Tetragonal Nb5TaIr2 from first principles

This crystal was built from Ti5TaIr2 (P-4m2) by replacing Ti by Nb.

r2SCAN: meta-GGA DFT (our DFT code), gave the structure
PBEsol: plane-wave DFT (our DFT code), relaxed for itself

Computing times, on virtual CPUs of a shared AMD EPYC server
Method | k-points | One run
r2SCAN (our DFT code) | 8×8×8 | 93 s on 1 CPU
PBEsol (our DFT code) | 8×8×8 | 71 s on 1 CPU
LAK (VASP) | 8×8×8 | not given
TM (VASP) | 8×8×8 | not given
HSE06 (our DFT code) | 7×7×7 | 1.8 min on 8 CPUs
One run is the wall time to compute the 8-atom cell from scratch, at fixed geometry with those k-points, plus any analysis of its bands, orbitals and charges, which differs between methods.

The resistivity is only the part that phonons cause in a perfect, ordered crystal, by the Boltzmann equation with harmonic phonons and no thermal expansion. In tests, half of 74 compounds measured 1.1 to 2 times r2SCAN's value, or 1.2 to 2.1 times PBEsol's, in part from their defects. A quarter measured more, carbides often several times as much, and a few about a third less than was computed. Spin-orbit coupling is left out, and can matter with Ir or Ta: in tests with Ta, W, Re, Ir and Pt, leaving it out put the resistivity 4 to 36% low. The mean over directions is the inverse of the mean conductivity, and is near a polycrystal's value.

data_Nb5TaIr2
_symmetry_space_group_name_H-M 'P-4m2'
_symmetry_Int_Tables_number 115
_cell_length_a 5.14
_cell_length_b 5.14
_cell_length_c 5.166
_cell_angle_alpha 90
_cell_angle_beta 90
_cell_angle_gamma 90
loop_
_atom_site_label
_atom_site_fract_x
_atom_site_fract_y
_atom_site_fract_z
Nb1 0 0 0
Nb2 0.2496 0.5 0.2504
Ta1 0 0 0.5
Ir1 0.5 0 0.252

At 0 K, r2SCAN finds no imaginary vibration in a supercell of 64 atoms, though the machine-learned potential SevenNet-l3i5 finds a vibration that is very soft or unstable.

Formation energy (eV/atom): r2SCAN gives −0.498, PBEsol gives −0.437
Volume per atom (Å³): r2SCAN gives 17.06, PBEsol gives 16.71
Resistivity from phonons at 300 K (mean over directions), in μΩ cm: r2SCAN gives 27.1, PBEsol gives 39.1
Bulk modulus (GPa): PBEsol gives 243

It has no band gap in r2SCAN, and the states at the Fermi level are mainly Nb d. It has none in HSE06 either.